Tetragonal RhPtCu from first principles

This crystal was built from RuPtCu (I4mm; itself made from Pt by substitution) by replacing Ru by Rh.

Method
We optimised the atoms and lattice with plane-wave PBE in VASP, keeping the symmetry. For comparison we relaxed it with the machine-learned potential PET-OMat-S.

Computing times, on virtual CPUs of a shared server
Method | k-points | One run
PBE (VASP) | 13×13×13 | 1.8 min on 1 CPU
revTPSS (VASP) | 13×13×13 | 6 min on 1 CPU
PET-OMat-S | n/a | under 1 s on 1 CPU
One run is the wall time to compute the 3-atom cell from scratch, at fixed geometry with those k-points, plus any analysis of its bands, orbitals and charges, which differs between methods.

The plasma energy is the unscreened one, from the bands' slopes on the Fermi surface, which was sampled on a fine grid of its own, and not on the k-mesh. It is not the plasmon's energy, which is shifted by transitions between bands. Among metals that have been measured, Drude fits to optical data mostly come within 10% of such values for simple and noble metals. They are up to about 40% lower for transition metals and their compounds, and lower still for strongly correlated ones. The mean over directions is a root mean square. Spin-orbit coupling can matter with Pt: in tests on metals with 5d elements, it lowered the plasma energy by 5% typically and 17% at most. The product ρλ of resistivity and mean free path follows from the Fermi surface alone, which was sampled on a fine grid of its own, and not on the k-mesh. It assumes one mean free path λ for all electrons, and gives neither ρ nor λ by itself. The smaller it is, the less resistivity a thin film's or wire's surfaces add. As a guide to real films it is rough: among metals that have been measured, fits to resistivity against thickness match it for some, and are larger for most, at times tenfold. The mean over directions is a harmonic one. Spin-orbit coupling can matter with Pt: in tests on W and Pt, it raised ρλ by 10 to 25%.

Structure
{"space_group": "I4mm (No. 107)", "abc_angstrom": [2.729, 2.729, 11.271], "angles": [90, 90, 90], "sites": [["Cu", "2a", 0, 0, 0.0014], ["Rh", "2a", 0, 0, 0.663], ["Pt", "2a", 0, 0, 0.3356]]}

Properties
Property | Method and value
Formation energy (eV/atom) | PBE gives 0.002, PET-OMat-S gives −0.002
Volume per atom (Å³) | PBE gives 13.99, PET-OMat-S gives 13.93
Drude plasma energy (mean over directions), in eV | PBE gives 5.49
Resistivity times mean free path, ρλ (mean over directions), in 10⁻¹⁶ Ω m² | PBE gives 5.79

It has no band gap in PBE, and the states at the Fermi level are mainly Rh d and Pt d.

Stability
At 0 K, PET-OMat-S finds no imaginary vibration in a supercell of 48 atoms.